Computed properties of Na2SO (P31m)

The starting structure is that of NaS (P-62m), with 1/2 of the S replaced by O in one ordered arrangement.

Structure relaxed by PBE in the program VASP. Also run on that structure: the hybrid PBE0@PBE (GPAW). Relaxed separately: the machine-learned potential MACE-MPA-0.

Computing times, on virtual CPUs of a shared server
Method | k-points | One run
PBE (VASP) | 4×4×5 | not given
mBJ (VASP) | 4×4×5 | not given
PBE0@PBE (GPAW) | 2×2×3 | 66 s on 4 CPUs
MACE-MPA-0 | n/a | under 1 s on 1 CPU
One run is the wall time to compute the 12-atom cell from scratch, at fixed geometry with those k-points, plus any analysis of its bands, orbitals and charges, which differs between methods.

A machine-learned potential finds that this structure, once disturbed, distorts and gains at least 7 meV per atom. The PBE0@PBE k-mesh misses a band edge, which was reached by a step of 0.49 eV along the PBE bands. The formation energy's elemental references include the S8 molecule.

data_Na2SO
_symmetry_space_group_name_H-M 'P31m'
_symmetry_Int_Tables_number 157
_cell_length_a 7.176
_cell_length_b 7.176
_cell_length_c 4.842
_cell_angle_alpha 90
_cell_angle_beta 90
_cell_angle_gamma 120
loop_
_atom_site_label
_atom_site_fract_x
_atom_site_fract_y
_atom_site_fract_z
O1 0 0 0.7532
O2 0.3333 0.6667 0.1928
Na1 0 0.2784 0.9824
Na2 0 0.5947 0.4465
S1 0 0 0.4054
S2 0.3333 0.6667 0.8345

Property | PBE | PBE0@PBE | MACE-MPA-0
Band gap (eV) | 1.06 | 3.11 | n/a
Formation energy (eV/atom) | −1.016 | n/a | −1.121
Volume per atom (Å³) | 17.99 | n/a | 17.94
Bulk modulus (GPa) | n/a | n/a | 40

In PBE the gap is indirect; the valence edge is mainly S p and O p. Local-orbital PBE+D3(BJ) in the program CP2K has no result, as it failed a test of convergence.

At 0 K, MACE-MPA-0 finds no imaginary vibration in a supercell of 24 atoms.